Relaxed structures: Ta2AlC

In Ta2AlC, one Ta atom in 16 was replaced by Sc, Mn or Mo. All runs used one cell of 32 atoms, in which the atoms and the lattice relaxed.

Ta2AlC (P63/mmc), relaxed in HISS:
{"group": "P6_3/mmc", "cell": {"a": 3.065, "c": 13.864}, "sites": [["Al", "2c", "1/3", "2/3", 0.25], ["C", "2a", 0, 0, 0], ["Ta", "4f", "1/3", "2/3", 0.5895]]}

Sc substituting for Ta in Ta2AlC (P63/mmc), 1 in 16, relaxed in r2SCAN:
{"group": "P3m1", "cell": {"a": 6.169, "c": 13.962}, "sites": [["Al", "1a", 0, 0, 0.25], ["Al", "1c", "2/3", "1/3", 0.7485], ["Al", "3d", 0.0033, 0.5017, 0.2498], ["Al", "3d", 0.1699, 0.3398, 0.7518], ["C", "1b", "1/3", "2/3", 0.0005], ["C", "1b", "1/3", "2/3", 0.4996], ["C", "3d", 0.333, 0.1665, 0.0006], ["C", "3d", 0.3369, 0.1685, 0.4987], ["Sc", "1a", 0, 0, 0.5936], ["Ta", "1a", 0, 0, 0.9091], ["Ta", "1c", "2/3", "1/3", 0.0912], ["Ta", "1c", "2/3", "1/3", 0.4064], ["Ta", "3d", 0.1662, 0.3323, 0.41], ["Ta", "3d", 0.1665, 0.333, 0.0902], ["Ta", "3d", 0.5004, 0.0009, 0.9116], ["Ta", "3d", 0.5015, 0.0031, 0.5878]]}

Sc substituting for Ta in Ta2AlC (P63/mmc), 1 in 16, relaxed in PBEsol:
{"group": "P3m1", "cell": {"a": 6.149, "c": 13.894}, "sites": [["Al", "1a", 0, 0, 0.2498], ["Al", "1c", "2/3", "1/3", 0.7487], ["Al", "3d", 0.0025, 0.5013, 0.2497], ["Al", "3d", 0.1694, 0.3387, 0.7518], ["C", "1b", "1/3", "2/3", 0.0005], ["C", "1b", "1/3", "2/3", 0.4995], ["C", "3d", 0.333, 0.1665, 0.0005], ["C", "3d", 0.3363, 0.1682, 0.4989], ["Sc", "1a", 0, 0, 0.5931], ["Ta", "1a", 0, 0, 0.9097], ["Ta", "1c", "2/3", "1/3", 0.0905], ["Ta", "1c", "2/3", "1/3", 0.4072], ["Ta", "3d", 0.1662, 0.3323, 0.4103], ["Ta", "3d", 0.1665, 0.3331, 0.0898], ["Ta", "3d", 0.5004, 0.0007, 0.9118], ["Ta", "3d", 0.5014, 0.0027, 0.5876]]}

Sc substituting for Ta in Ta2AlC (P63/mmc), 1 in 16, relaxed in HSE06:
{"group": "P3m1", "cell": {"a": 6.165, "c": 13.926}, "sites": [["Al", "1a", 0, 0, 0.25], ["Al", "1c", "2/3", "1/3", 0.7485], ["Al", "3d", 0.0031, 0.5015, 0.2498], ["Al", "3d", 0.1694, 0.3388, 0.7519], ["C", "1b", "1/3", "2/3", 0.0005], ["C", "1b", "1/3", "2/3", 0.4995], ["C", "3d", 0.3331, 0.1666, 0.0006], ["C", "3d", 0.3366, 0.1683, 0.4988], ["Sc", "1a", 0, 0, 0.5932], ["Ta", "1a", 0, 0, 0.9096], ["Ta", "1c", "2/3", "1/3", 0.0907], ["Ta", "1c", "2/3", "1/3", 0.4067], ["Ta", "3d", 0.1662, 0.3324, 0.4104], ["Ta", "3d", 0.1665, 0.3329, 0.0898], ["Ta", "3d", 0.5004, 0.0009, 0.912], ["Ta", "3d", 0.5017, 0.0033, 0.5873]]}

Sc substituting for Ta in Ta2AlC (P63/mmc), 1 in 16, relaxed in HISS:
{"group": "P3m1", "cell": {"a": 6.143, "c": 13.901}, "sites": [["Al", "1a", 0, 0, 0.2501], ["Al", "1c", "2/3", "1/3", 0.7484], ["Al", "3d", 0.0029, 0.5015, 0.2499], ["Al", "3d", 0.169, 0.3381, 0.7518], ["C", "1b", "1/3", "2/3", 0.0005], ["C", "1b", "1/3", "2/3", 0.4995], ["C", "3d", 0.3332, 0.1666, 0.0006], ["C", "3d", 0.3367, 0.1684, 0.4987], ["Sc", "1a", 0, 0, 0.593], ["Ta", "1a", 0, 0, 0.9096], ["Ta", "1c", "2/3", "1/3", 0.0907], ["Ta", "1c", "2/3", "1/3", 0.4066], ["Ta", "3d", 0.1662, 0.3325, 0.4104], ["Ta", "3d", 0.1665, 0.3329, 0.0898], ["Ta", "3d", 0.5004, 0.0009, 0.912], ["Ta", "3d", 0.5017, 0.0034, 0.5873]]}

Mn substituting for Ta in Ta2AlC (P63/mmc), 1 in 16, spin-polarized, relaxed in r2SCAN:
{"group": "P3m1", "cell": {"a": 6.142, "c": 13.903}, "sites": [["Al", "1a", 0, 0, 0.2504], ["Al", "1c", "2/3", "1/3", 0.7485], ["Al", "3d", 0.0027, 0.5013, 0.2507], ["Al", "3d", 0.161, 0.3219, 0.7483], ["C", "1b", "1/3", "2/3", 0.5012], ["C", "1b", "1/3", "2/3", 0.9997], ["C", "3d", 0.3338, 0.1669, 0.502], ["C", "3d", 0.3344, 0.1672, 0.9996], ["Mn", "1a", 0, 0, 0.5883], ["Ta", "1a", 0, 0, 0.9097], ["Ta", "1c", "2/3", "1/3", 0.0905], ["Ta", "1c", "2/3", "1/3", 0.4082], ["Ta", "3d", 0.0004, 0.5002, 0.9091], ["Ta", "3d", 0.166, 0.332, 0.4116], ["Ta", "3d", 0.1666, 0.3332, 0.0899], ["Ta", "3d", 0.5009, 0.0019, 0.5899]]}

Mn substituting for Ta in Ta2AlC (P63/mmc), 1 in 16, spin-polarized, relaxed in PBEsol:
{"group": "P3m1", "cell": {"a": 6.122, "c": 13.771}, "sites": [["Al", "1a", 0, 0, 0.2507], ["Al", "1c", "2/3", "1/3", 0.7487], ["Al", "3d", 0.0008, 0.5004, 0.2513], ["Al", "3d", 0.1581, 0.3162, 0.7469], ["C", "1b", "1/3", "2/3", 0.5012], ["C", "1b", "1/3", "2/3", 0.9993], ["C", "3d", 0.3311, 0.1655, 0.5034], ["C", "3d", 0.3346, 0.1673, 0.9993], ["Mn", "1a", 0, 0, 0.5816], ["Ta", "1a", 0, 0, 0.9103], ["Ta", "1c", "2/3", "1/3", 0.09], ["Ta", "1c", "2/3", "1/3", 0.4112], ["Ta", "3d", 0.0002, 0.5001, 0.5908], ["Ta", "3d", 0.0007, 0.5003, 0.9085], ["Ta", "3d", 0.1659, 0.3319, 0.4126], ["Ta", "3d", 0.1667, 0.3333, 0.0896]]}

Mn substituting for Ta in Ta2AlC (P63/mmc), 1 in 16, spin-polarized, relaxed in HSE06:
{"group": "P3m1", "cell": {"a": 6.147, "c": 13.885}, "sites": [["Al", "1a", 0, 0, 0.2502], ["Al", "1c", "2/3", "1/3", 0.7482], ["Al", "3d", 0.0035, 0.5018, 0.2504], ["Al", "3d", 0.163, 0.326, 0.7494], ["C", "1b", "1/3", "2/3", 0.501], ["C", "1b", "1/3", "2/3", 0.9999], ["C", "3d", 0.3342, 0.1671, 0.9999], ["C", "3d", 0.3356, 0.1678, 0.501], ["Mn", "1a", 0, 0, 0.5906], ["Ta", "1a", 0, 0, 0.9101], ["Ta", "1c", "2/3", "1/3", 0.0904], ["Ta", "1c", "2/3", "1/3", 0.407], ["Ta", "3d", 0, 0.5, 0.9103], ["Ta", "3d", 0.1661, 0.3321, 0.4118], ["Ta", "3d", 0.1666, 0.3332, 0.0896], ["Ta", "3d", 0.5017, 0.0033, 0.5885]]}

Mn substituting for Ta in Ta2AlC (P63/mmc), 1 in 16, spin-polarized, relaxed in HISS:
{"group": "P3m1", "cell": {"a": 6.127, "c": 13.873}, "sites": [["Al", "1a", 0, 0, 0.2503], ["Al", "1c", "2/3", "1/3", 0.7481], ["Al", "3d", 0.0042, 0.5021, 0.2504], ["Al", "3d", 0.164, 0.3281, 0.7498], ["C", "1b", "1/3", "2/3", 0.0001], ["C", "1b", "1/3", "2/3", 0.5009], ["C", "3d", 0.3342, 0.1671, 0.0001], ["C", "3d", 0.3364, 0.1682, 0.5005], ["Mn", "1a", 0, 0, 0.5914], ["Ta", "1a", 0, 0, 0.91], ["Ta", "1c", "2/3", "1/3", 0.0907], ["Ta", "1c", "2/3", "1/3", 0.4062], ["Ta", "3d", 0.1661, 0.3323, 0.4117], ["Ta", "3d", 0.1665, 0.3331, 0.0896], ["Ta", "3d", 0.5, 0.0001, 0.9107], ["Ta", "3d", 0.502, 0.0041, 0.5879]]}

Mo substituting for Ta in Ta2AlC (P63/mmc), 1 in 16, relaxed in r2SCAN:
{"group": "P3m1", "cell": {"a": 6.151, "c": 13.887}, "sites": [["Al", "1a", 0, 0, 0.2505], ["Al", "1c", "2/3", "1/3", 0.7499], ["Al", "3d", 0.0012, 0.5006, 0.2506], ["Al", "3d", 0.163, 0.3259, 0.7484], ["C", "1b", "1/3", "2/3", 0.5004], ["C", "1b", "1/3", "2/3", 0.9996], ["C", "3d", 0.3341, 0.1671, 0.9997], ["C", "3d", 0.3354, 0.1677, 0.5009], ["Mo", "1a", 0, 0, 0.5897], ["Ta", "1a", 0, 0, 0.9109], ["Ta", "1c", "2/3", "1/3", 0.0902], ["Ta", "1c", "2/3", "1/3", 0.4103], ["Ta", "3d", 0.0003, 0.5001, 0.909], ["Ta", "3d", 0.0004, 0.5002, 0.5896], ["Ta", "3d", 0.1662, 0.3325, 0.4113], ["Ta", "3d", 0.1668, 0.3335, 0.0901]]}

Mo substituting for Ta in Ta2AlC (P63/mmc), 1 in 16, relaxed in PBEsol:
{"group": "P3m1", "cell": {"a": 6.136, "c": 13.803}, "sites": [["Al", "1a", 0, 0, 0.2505], ["Al", "1c", "2/3", "1/3", 0.7499], ["Al", "3d", 0.0009, 0.5005, 0.2505], ["Al", "3d", 0.1631, 0.3262, 0.7484], ["C", "1b", "1/3", "2/3", 0.5003], ["C", "1b", "1/3", "2/3", 0.9996], ["C", "3d", 0.3341, 0.1671, 0.9997], ["C", "3d", 0.3347, 0.1674, 0.501], ["Mo", "1a", 0, 0, 0.5884], ["Ta", "1a", 0, 0, 0.9111], ["Ta", "1c", "2/3", "1/3", 0.0898], ["Ta", "1c", "2/3", "1/3", 0.4108], ["Ta", "3d", 0.0003, 0.5001, 0.9093], ["Ta", "3d", 0.0005, 0.5002, 0.5895], ["Ta", "3d", 0.1663, 0.3326, 0.4116], ["Ta", "3d", 0.1667, 0.3335, 0.0897]]}

Mo substituting for Ta in Ta2AlC (P63/mmc), 1 in 16, relaxed in HSE06:
{"group": "P3m1", "cell": {"a": 6.152, "c": 13.826}, "sites": [["Al", "1a", 0, 0, 0.2506], ["Al", "1c", "2/3", "1/3", 0.7499], ["Al", "3d", 0.0012, 0.5006, 0.2506], ["Al", "3d", 0.1625, 0.325, 0.7482], ["C", "1b", "1/3", "2/3", 0.5004], ["C", "1b", "1/3", "2/3", 0.9996], ["C", "3d", 0.3342, 0.1671, 0.9997], ["C", "3d", 0.3356, 0.1678, 0.5011], ["Mo", "1a", 0, 0, 0.5884], ["Ta", "1a", 0, 0, 0.9114], ["Ta", "1c", "2/3", "1/3", 0.0896], ["Ta", "1c", "2/3", "1/3", 0.411], ["Ta", "3d", 0.0002, 0.5001, 0.9093], ["Ta", "3d", 0.0006, 0.5003, 0.5893], ["Ta", "3d", 0.1662, 0.3324, 0.412], ["Ta", "3d", 0.1668, 0.3336, 0.0896]]}

Mo substituting for Ta in Ta2AlC (P63/mmc), 1 in 16, relaxed in HISS:
{"group": "P3m1", "cell": {"a": 6.129, "c": 13.805}, "sites": [["Al", "1a", 0, 0, 0.2506], ["Al", "1c", "2/3", "1/3", 0.7499], ["Al", "3d", 0.0012, 0.5006, 0.2506], ["Al", "3d", 0.1624, 0.3249, 0.7482], ["C", "1b", "1/3", "2/3", 0.5003], ["C", "1b", "1/3", "2/3", 0.9996], ["C", "3d", 0.3342, 0.1671, 0.9997], ["C", "3d", 0.3361, 0.1681, 0.501], ["Mo", "1a", 0, 0, 0.5886], ["Ta", "1a", 0, 0, 0.9115], ["Ta", "1c", "2/3", "1/3", 0.0896], ["Ta", "1c", "2/3", "1/3", 0.4112], ["Ta", "3d", 0.0002, 0.5001, 0.9093], ["Ta", "3d", 0.0007, 0.5004, 0.5891], ["Ta", "3d", 0.1661, 0.3323, 0.412], ["Ta", "3d", 0.1668, 0.3336, 0.0896]]}
